Relaxed structures: In2GaSe3

In a sheet of In2GaSe3, every Se atom was replaced by S or Te. Each began in the structure of In2GaSe3, and the atoms and the in-plane lattice relaxed within its symmetry.

A sheet of In2GaSe3, relaxed in PBE (SIESTA):
12
Lattice="-2.0129 -10.4837 0 4.0259 0 0 0 0 18.5332" pbc="T T F"
Se 0 -2.345 6.46
Se 0 -9.189 6.641
Se 2.013 -5.986 6.835
In 2.013 -3.479 7.847
In 0 -0.022 7.847
Ga 0 -7.054 7.998
Ga 0 -7.054 10.513
In 2.013 -3.479 10.664
In 0 -0.022 10.664
Se 2.013 -5.986 11.675
Se 0 -9.189 11.87
Se 0 -2.345 12.051

A sheet of In2GaS3, relaxed in PBEsol (Quantum ESPRESSO):
12
Lattice="-1.8704 -9.7562 0 3.7407 0 0 0 0 18.2592" pbc="T T F"
S 0 -2.178 6.472
S 0 -8.536 6.636
S 1.87 -5.585 6.844
In 1.87 -3.242 7.752
In 0 -0.011 7.751
Ga 0 -6.575 7.896
Ga 0 -6.575 10.364
In 1.87 -3.242 10.507
In 0 -0.011 10.509
S 1.87 -5.585 11.415
S 0 -8.536 11.623
S 0 -2.178 11.787

A sheet of In2GaS3, relaxed in PBE (SIESTA):
12
Lattice="-1.9204 -10.012 0 3.8408 0 0 0 0 18.2592" pbc="T T F"
S 0 -2.234 6.435
S 0 -8.761 6.598
S 1.92 -5.731 6.8
In 1.92 -3.334 7.724
In 0 -0.006 7.723
Ga 0 -6.745 7.87
Ga 0 -6.745 10.389
In 1.92 -3.334 10.535
In 0 -0.006 10.536
S 1.92 -5.731 11.459
S 0 -8.761 11.662
S 0 -2.234 11.824

A sheet of In2GaTe3, relaxed in PBEsol (Quantum ESPRESSO):
12
Lattice="-2.1003 -10.9166 0 4.2007 0 0 0 0 18.831" pbc="T T F"
Te 0 -2.447 6.539
Te 0 -9.585 6.744
Te 2.1 -6.215 6.94
In 2.1 -3.599 8.038
In 0 -0.044 8.039
Ga 0 -7.344 8.191
Ga 0 -7.344 10.64
In 2.1 -3.599 10.793
In 0 -0.044 10.792
Te 2.1 -6.215 11.891
Te 0 -9.585 12.087
Te 0 -2.447 12.292

A sheet of In2GaTe3, relaxed in PBE (SIESTA):
12
Lattice="-2.1618 -11.237 0 4.3236 0 0 0 0 18.831" pbc="T T F"
Te 0 -2.518 6.51
Te 0 -9.867 6.704
Te 2.162 -6.399 6.896
In 2.162 -3.721 8.007
In 0 -0.034 8.007
Ga 0 -7.553 8.162
Ga 0 -7.553 10.669
In 2.162 -3.721 10.824
In 0 -0.034 10.824
Te 2.162 -6.399 11.935
Te 0 -9.867 12.127
Te 0 -2.518 12.321

A sheet of In2GaTe3, held on the lattice of In2GaSe3, relaxed in PBEsol (Quantum ESPRESSO):
12
Lattice="-1.9522 -10.1662 0 3.9044 0 0 0 0 18.5332" pbc="T T F"
Te 0 -2.289 6.174
Te 0 -8.945 6.431
Te 1.952 -5.758 6.713
In 1.952 -3.263 7.889
In 0 -0.087 7.884
Ga 0 -6.884 8.04
Ga 0 -6.884 10.471
In 1.952 -3.263 10.622
In 0 -0.087 10.627
Te 1.952 -5.758 11.798
Te 0 -8.945 12.08
Te 0 -2.289 12.337

A sheet of In2GaTe3, held on the lattice of In2GaSe3, relaxed in PBE (SIESTA):
12
Lattice="-2.0129 -10.4843 0 4.0258 0 0 0 0 18.5332" pbc="T T F"
Te 0 -2.357 6.152
Te 0 -9.224 6.408
Te 2.013 -5.942 6.663
In 2.013 -3.39 7.856
In 0 -0.081 7.855
Ga 0 -7.082 8.012
Ga 0 -7.082 10.499
In 2.013 -3.39 10.655
In 0 -0.081 10.656
Te 2.013 -5.942 11.848
Te 0 -9.224 12.103
Te 0 -2.357 12.359
